Relaxed structures: TaSi2

In TaSi2, one Ta atom in 9 was replaced by Sc, Mn or Mo. All runs used one cell of 27 atoms, in which the atoms and the lattice relaxed.

TaSi2 (P3212), relaxed in r2SCAN+rVV10:
{"group": "P3_212", "cell": {"a": 4.768, "c": 6.552}, "sites": [["Si", "3b", 0.1586, 0.3171, "5/6"], ["Si", "3b", 0.3169, 0.1584, 0.5], ["Ta", "3b", 0.5001, 0.0002, "5/6"]]}

TaSi2 (P3212), relaxed in HISS:
{"group": "P3_212", "cell": {"a": 4.761, "c": 6.518}, "sites": [["Si", "3a", 0.0169, 0.5085, 0], ["Si", "3a", 0.1753, 0.3506, "1/3"], ["Ta", "3a", 0.3331, 0.1665, 0]]}

TaSi2 (P3212), relaxed in HSE06:
{"group": "P3_212", "cell": {"a": 4.779, "c": 6.546}, "sites": [["Si", "3b", 0.0163, 0.5081, 0.5], ["Si", "3b", 0.175, 0.3499, "5/6"], ["Ta", "3b", 0.3331, 0.1665, 0.5]]}

Sc substituting for Ta in TaSi2 (P3212), 1 in 9, relaxed in r2SCAN:
27
Lattice="-2.3962 -4.1467 6.5953 4.7907 0 6.5947 -2.3962 4.1467 6.5953" pbc="T T T"
Si -1.142 -0.659 4.397
Si 1.143 0.657 4.399
Ta -1.192 2.077 4.404
Si -0.001 -1.289 6.595
Ta 2.401 0.003 6.602
Si -0.001 1.286 6.595
Ta -1.184 -2.082 8.792
Si 1.141 -0.659 8.793
Si -1.145 0.657 8.791
Si 3.642 0.672 8.802
Ta 1.191 2.077 8.786
Si -1.238 3.474 8.82
Ta 1.204 -2.067 10.991
Si -1.159 -0.673 10.966
Si -3.633 0.668 10.971
Si 1.148 0.672 10.983
Ta -1.213 2.065 10.994
Si 1.242 3.482 10.99
Si 2.377 -2.838 13.198
Si 0.021 -1.308 13.198
Sc -2.397 -0.006 13.19
Ta 2.389 0.003 13.183
Si 0.016 1.309 13.183
Si 2.373 2.839 13.183
Si 1.151 -0.665 15.391
Si -1.161 0.668 15.41
Ta 1.189 2.08 15.389

Sc substituting for Ta in TaSi2 (P3212), 1 in 9, relaxed in PBEsol:
27
Lattice="-2.3859 -4.1305 6.5887 4.7705 0 6.5882 -2.3859 4.1305 6.5887" pbc="T T T"
Si -1.143 -0.66 4.393
Si 1.145 0.658 4.395
Ta -1.187 2.068 4.399
Si 0 -1.295 6.589
Ta 2.391 0.003 6.594
Si 0 1.293 6.589
Ta -1.18 -2.073 8.783
Si 1.142 -0.66 8.784
Si -1.145 0.658 8.782
Si 3.621 0.671 8.791
Ta 1.186 2.068 8.778
Si -1.225 3.459 8.806
Ta 1.198 -2.06 10.98
Si -1.162 -0.672 10.96
Si -3.61 0.667 10.964
Si 1.148 0.671 10.974
Ta -1.207 2.057 10.982
Si 1.233 3.466 10.979
Si 2.373 -2.818 13.183
Si 0.015 -1.311 13.183
Sc -2.386 -0.005 13.177
Ta 2.378 0.003 13.171
Si 0.011 1.312 13.171
Si 2.369 2.82 13.172
Si 1.151 -0.665 15.375
Si -1.163 0.667 15.391
Ta 1.185 2.07 15.374

Sc substituting for Ta in TaSi2 (P3212), 1 in 9, relaxed in r2SCAN+rVV10:
27
Lattice="-2.3912 -4.138 6.5878 4.7809 0 6.5872 -2.3912 4.138 6.5878" pbc="T T T"
Si -1.14 -0.658 4.392
Si 1.142 0.656 4.395
Ta -1.19 2.072 4.398
Si -0.001 -1.288 6.588
Ta 2.396 0.003 6.594
Si -0.001 1.285 6.588
Ta -1.182 -2.077 8.782
Si 1.139 -0.658 8.783
Si -1.143 0.656 8.781
Si 3.634 0.67 8.791
Ta 1.189 2.072 8.777
Si -1.235 3.467 8.808
Ta 1.202 -2.063 10.978
Si -1.157 -0.671 10.955
Si -3.624 0.666 10.959
Si 1.146 0.67 10.971
Ta -1.21 2.061 10.981
Si 1.239 3.474 10.977
Si 2.373 -2.831 13.182
Si 0.02 -1.306 13.182
Sc -2.392 -0.006 13.175
Ta 2.384 0.003 13.169
Si 0.015 1.307 13.168
Si 2.369 2.832 13.168
Si 1.149 -0.664 15.373
Si -1.159 0.666 15.392
Ta 1.187 2.075 15.372

Sc substituting for Ta in TaSi2 (P3212), 1 in 9, relaxed in HISS:
27
Lattice="-2.3865 -4.131 6.5565 4.7714 0 6.5559 -2.3865 4.131 6.5565" pbc="T T T"
Si -1.136 -0.655 4.37
Si 1.138 0.653 4.372
Ta -1.186 2.069 4.379
Si -0.001 -1.283 6.556
Ta 2.392 0.003 6.564
Si -0.001 1.278 6.556
Ta -1.177 -2.075 8.741
Si 1.135 -0.655 8.743
Si -1.14 0.653 8.74
Ta 1.185 2.069 8.733
Si 3.628 0.669 8.752
Si -1.232 3.461 8.769
Ta 1.202 -2.058 10.926
Si -1.156 -0.67 10.9
Si -3.615 0.665 10.905
Si 1.142 0.669 10.916
Ta -1.211 2.056 10.928
Si 1.237 3.469 10.923
Si 2.369 -2.832 13.121
Si 0.021 -1.297 13.12
Sc -2.387 -0.008 13.113
Ta 2.378 0.003 13.104
Si 0.015 1.299 13.104
Si 2.363 2.834 13.105
Si 1.146 -0.662 15.302
Si -1.159 0.665 15.32
Ta 1.182 2.073 15.299

Sc substituting for Ta in TaSi2 (P3212), 1 in 9, relaxed in HSE06:
27
Lattice="-2.3959 -4.147 6.5841 4.7895 0 6.5832 -2.3959 4.147 6.5841" pbc="T T T"
Si -1.143 -0.659 4.389
Si 1.145 0.657 4.391
Ta -1.19 2.078 4.398
Si -0.001 -1.29 6.584
Ta 2.401 0.003 6.592
Si -0.001 1.286 6.584
Ta -1.182 -2.083 8.777
Si 1.141 -0.659 8.779
Si -1.146 0.657 8.777
Si 3.64 0.673 8.788
Ta 1.189 2.078 8.77
Si -1.235 3.473 8.806
Si -1.162 -0.674 10.946
Ta 1.206 -2.066 10.972
Si -3.628 0.669 10.951
Si 1.148 0.673 10.963
Ta -1.216 2.064 10.975
Si 1.24 3.481 10.97
Si 2.378 -2.84 13.175
Si 0.02 -1.306 13.175
Sc -2.397 -0.008 13.168
Ta 2.387 0.003 13.159
Si 0.014 1.307 13.16
Si 2.372 2.841 13.16
Si 1.152 -0.666 15.365
Si -1.166 0.669 15.385
Ta 1.186 2.081 15.363

Mn substituting for Ta in TaSi2 (P3212), 1 in 9, relaxed in r2SCAN:
27
Lattice="-2.3524 -4.1226 6.532 4.7147 0 6.5356 -2.3524 4.1226 6.532" pbc="T T T"
Ta -1.19 2.05 4.334
Si -1.116 -0.673 4.351
Si 1.124 0.656 4.359
Si -2.292 -2.834 6.546
Si 0.003 -1.308 6.533
Ta 2.37 0.004 6.538
Si 0.003 1.323 6.533
Si -2.308 2.832 6.52
Ta -1.184 -2.046 8.731
Si 1.123 -0.673 8.716
Si 3.606 0.649 8.709
Si -1.117 0.656 8.708
Ta 1.197 2.05 8.732
Si -1.171 3.493 8.655
Ta 1.187 -2.071 10.923
Si -1.175 -0.63 10.944
Si -3.525 0.64 10.93
Si 1.115 0.649 10.893
Ta -1.162 2.077 10.868
Si 1.244 3.48 10.889
Si -0.038 -1.291 13.079
Mn -2.349 -0.007 13.065
Ta 2.352 0.004 13.064
Si -0.054 1.289 13.053
Si 1.125 -0.643 15.245
Si -1.173 0.64 15.2
Ta 1.182 2.052 15.211

Mn substituting for Ta in TaSi2 (P3212), 1 in 9, relaxed in PBEsol:
27
Lattice="-2.3466 -4.1077 6.5284 4.7027 0 6.5318 -2.3466 4.1077 6.5284" pbc="T T T"
Si -1.118 -0.672 4.349
Ta -1.186 2.045 4.333
Si 1.127 0.656 4.357
Si -2.292 -2.814 6.542
Si 0.003 -1.316 6.53
Ta 2.363 0.002 6.533
Si 0.003 1.327 6.53
Si -2.307 2.811 6.516
Si -1.168 3.476 8.647
Ta -1.182 -2.039 8.727
Si 1.124 -0.672 8.71
Si -1.12 0.656 8.702
Si 3.589 0.651 8.704
Ta 1.192 2.045 8.726
Ta 1.184 -2.063 10.915
Si -1.173 -0.632 10.94
Si -3.516 0.642 10.927
Si 1.12 0.651 10.887
Ta -1.158 2.068 10.861
Si 1.236 3.464 10.882
Si -0.048 1.294 13.045
Si -0.033 -1.297 13.072
Mn -2.343 -0.004 13.058
Ta 2.346 0.002 13.057
Si 1.127 -0.644 15.237
Si -1.171 0.642 15.189
Ta 1.179 2.045 15.204

Mn substituting for Ta in TaSi2 (P3212), 1 in 9, relaxed in r2SCAN+rVV10:
27
Lattice="-2.348 -4.1136 6.5251 4.7055 0 6.5286 -2.348 4.1136 6.5251" pbc="T T T"
Si -1.115 -0.672 4.346
Ta -1.187 2.046 4.33
Si 1.122 0.655 4.354
Si -2.288 -2.827 6.539
Si 0.003 -1.308 6.526
Ta 2.365 0.003 6.531
Si 0.003 1.322 6.526
Si -2.304 2.824 6.513
Si -1.168 3.485 8.645
Ta -1.182 -2.042 8.722
Si 1.121 -0.672 8.707
Si 3.599 0.648 8.7
Si -1.116 0.655 8.698
Ta 1.194 2.046 8.723
Ta 1.184 -2.066 10.911
Si -1.173 -0.629 10.933
Si -3.518 0.639 10.919
Si 1.113 0.648 10.881
Ta -1.16 2.072 10.856
Si 1.241 3.472 10.877
Si -0.054 1.287 13.039
Si -0.038 -1.289 13.065
Mn -2.345 -0.006 13.051
Ta 2.347 0.003 13.051
Si 1.123 -0.642 15.229
Si -1.172 0.639 15.184
Ta 1.18 2.048 15.195

Mn substituting for Ta in TaSi2 (P3212), 1 in 9, relaxed in HISS:
27
Lattice="-2.34 -4.1099 6.4938 4.6938 0 6.4987 -2.34 4.1099 6.4938" pbc="T T T"
Si -1.113 -0.672 4.32
Si 1.118 0.65 4.328
Ta -1.185 2.04 4.309
Si -2.269 -2.843 6.511
Si 0.005 -1.277 6.495
Ta 2.358 0.013 6.503
Si 0.005 1.308 6.495
Si -2.296 2.842 6.475
Si -1.153 3.473 8.611
Ta -1.169 -2.039 8.678
Si 1.122 -0.672 8.671
Si -1.108 0.65 8.663
Si 3.596 0.651 8.661
Ta 1.194 2.04 8.682
Si 1.107 0.651 10.829
Ta -1.162 2.071 10.807
Si 1.234 3.466 10.826
Ta 1.184 -2.065 10.87
Si -1.178 -0.637 10.874
Si -3.496 0.644 10.859
Si -0.035 -1.268 13.01
Mn -2.335 -0.018 12.989
Ta 2.345 0.013 12.987
Si -0.062 1.267 12.973
Si -1.175 0.644 15.119
Ta 1.179 2.045 15.114
Si 1.129 -0.643 15.157

Mn substituting for Ta in TaSi2 (P3212), 1 in 9, relaxed in HSE06:
27
Lattice="-2.3499 -4.1247 6.5193 4.7131 0 6.5241 -2.3499 4.1247 6.5193" pbc="T T T"
Si -1.118 -0.676 4.339
Si 1.124 0.655 4.348
Ta -1.191 2.048 4.326
Si -2.282 -2.842 6.535
Si 0.004 -1.293 6.521
Ta 2.368 0.01 6.528
Si 0.004 1.321 6.521
Si -2.306 2.841 6.503
Si -1.162 3.489 8.639
Ta -1.179 -2.046 8.713
Si 1.127 -0.676 8.703
Si -1.115 0.655 8.694
Si 3.607 0.652 8.694
Ta 1.2 2.048 8.716
Ta -1.162 2.079 10.848
Ta 1.188 -2.073 10.909
Si -1.179 -0.636 10.922
Si -3.515 0.644 10.907
Si 1.115 0.652 10.872
Si 1.239 3.48 10.868
Mn -2.346 -0.014 13.04
Ta 2.354 0.01 13.038
Si -0.059 1.282 13.026
Si -0.035 -1.284 13.058
Si 1.133 -0.645 15.217
Si -1.176 0.644 15.173
Ta 1.184 2.051 15.176

Mo substituting for Ta in TaSi2 (P3212), 1 in 9, relaxed in r2SCAN:
27
Lattice="-2.3754 -4.1327 6.5482 4.7526 0 6.5489 -2.3754 4.1327 6.5482" pbc="T T T"
Ta -1.202 2.055 4.343
Si -1.125 -0.666 4.364
Si 1.129 0.657 4.365
Si 0.001 -1.325 6.548
Ta 2.374 0 6.547
Si 0.001 1.329 6.548
Si -2.36 2.824 6.54
Si -2.357 -2.826 6.556
Ta -2.373 0 6.55
Ta -1.206 -2.049 8.746
Si 1.126 -0.666 8.733
Si 3.625 0.644 8.726
Si -1.128 0.657 8.732
Si -1.233 3.496 8.714
Ta 1.203 2.055 8.753
Ta 1.188 -2.072 10.931
Si -1.141 -0.637 10.932
Si -3.607 0.648 10.927
Si 1.129 0.644 10.92
Ta -1.168 2.084 10.899
Si 1.248 3.488 10.915
Si -0.015 -1.309 13.105
Mo -2.375 -0.002 13.097
Si -0.018 1.306 13.089
Si 1.131 -0.645 15.279
Si -1.142 0.648 15.267
Ta 1.191 2.06 15.263

Mo substituting for Ta in TaSi2 (P3212), 1 in 9, relaxed in PBEsol:
27
Lattice="-2.368 -4.1174 6.5444 4.7376 0 6.5449 -2.368 4.1174 6.5444" pbc="T T T"
Ta -1.198 2.049 4.342
Si -1.128 -0.666 4.362
Si 1.132 0.659 4.363
Si 0.001 -1.327 6.545
Ta -2.366 -0.001 6.546
Ta 2.367 -0.001 6.543
Si 0.001 1.331 6.545
Si -2.353 2.807 6.536
Si -2.35 -2.809 6.552
Ta -1.201 -2.042 8.74
Si 1.129 -0.666 8.727
Si 3.607 0.647 8.721
Si -1.131 0.659 8.726
Ta 1.199 2.049 8.747
Si -1.224 3.478 8.707
Ta 1.184 -2.065 10.924
Si -1.143 -0.64 10.926
Si -3.591 0.649 10.921
Si 1.131 0.647 10.913
Ta -1.166 2.075 10.893
Si 1.237 3.47 10.908
Si -0.014 -1.311 13.097
Mo -2.368 -0.002 13.089
Si -0.017 1.308 13.082
Si 1.133 -0.647 15.27
Si -1.144 0.649 15.256
Ta 1.187 2.053 15.255

Mo substituting for Ta in TaSi2 (P3212), 1 in 9, relaxed in r2SCAN+rVV10:
27
Lattice="-2.3709 -4.1241 6.5409 4.7435 0 6.5415 -2.3709 4.1241 6.5409" pbc="T T T"
Ta -1.2 2.051 4.339
Si -1.124 -0.665 4.36
Si 1.128 0.657 4.36
Si -2.352 -2.819 6.549
Si 0.001 -1.323 6.541
Ta -2.368 0 6.543
Ta 2.369 0 6.539
Si 0.001 1.327 6.541
Si -2.355 2.817 6.533
Ta -1.203 -2.045 8.736
Si 1.125 -0.665 8.723
Si 3.617 0.643 8.716
Si -1.127 0.657 8.722
Ta 1.201 2.051 8.743
Si -1.23 3.488 8.704
Ta 1.185 -2.068 10.918
Si -1.14 -0.636 10.919
Si -3.599 0.647 10.914
Si 1.127 0.643 10.907
Ta -1.167 2.079 10.887
Si 1.244 3.48 10.903
Si -0.014 -1.307 13.09
Mo -2.37 -0.002 13.082
Si -0.018 1.305 13.074
Si -1.141 0.647 15.249
Ta 1.188 2.056 15.246
Si 1.129 -0.644 15.262

Mo substituting for Ta in TaSi2 (P3212), 1 in 9, relaxed in HISS:
27
Lattice="-2.3641 -4.1163 6.5074 4.7314 0 6.5085 -2.3641 4.1163 6.5074" pbc="T T T"
Si -1.116 -0.664 4.336
Si 1.123 0.653 4.336
Ta -1.2 2.045 4.313
Si -2.343 -2.819 6.518
Si 0.001 -1.324 6.508
Ta -2.359 0 6.509
Ta 2.361 0 6.506
Si 0.001 1.329 6.508
Si -2.347 2.815 6.498
Ta -1.204 -2.037 8.694
Si 1.118 -0.664 8.679
Si 3.609 0.639 8.671
Si -1.121 0.653 8.68
Ta 1.202 2.045 8.702
Si -1.227 3.484 8.656
Ta -1.158 2.079 10.829
Si 1.243 3.478 10.845
Ta 1.184 -2.065 10.866
Si -1.135 -0.632 10.866
Si -3.59 0.644 10.862
Si 1.125 0.639 10.853
Si -0.015 -1.301 13.025
Mo -2.363 -0.004 13.015
Si -0.019 1.298 13.005
Si 1.127 -0.638 15.186
Si -1.136 0.644 15.169
Ta 1.185 2.051 15.166

Mo substituting for Ta in TaSi2 (P3212), 1 in 9, relaxed in HSE06:
27
Lattice="-2.374 -4.1326 6.5351 4.751 0 6.5362 -2.374 4.1326 6.5351" pbc="T T T"
Ta -1.205 2.054 4.332
Si -1.123 -0.668 4.355
Si 1.13 0.657 4.355
Si -2.352 -2.827 6.545
Si 0.001 -1.33 6.535
Ta -2.369 0 6.537
Ta 2.371 0 6.534
Si 0.001 1.336 6.535
Si -2.357 2.824 6.526
Ta -1.209 -2.046 8.73
Si 1.125 -0.668 8.716
Si 3.621 0.644 8.708
Si -1.128 0.657 8.716
Ta 1.207 2.054 8.739
Si -1.231 3.497 8.693
Ta 1.189 -2.074 10.912
Si -1.141 -0.636 10.913
Si -3.604 0.648 10.908
Si 1.132 0.644 10.899
Ta -1.163 2.087 10.876
Si 1.245 3.49 10.892
Si -0.015 -1.309 13.08
Mo -2.373 -0.004 13.071
Si -0.02 1.306 13.061
Si -1.142 0.648 15.234
Ta 1.19 2.059 15.23
Si 1.134 -0.643 15.25
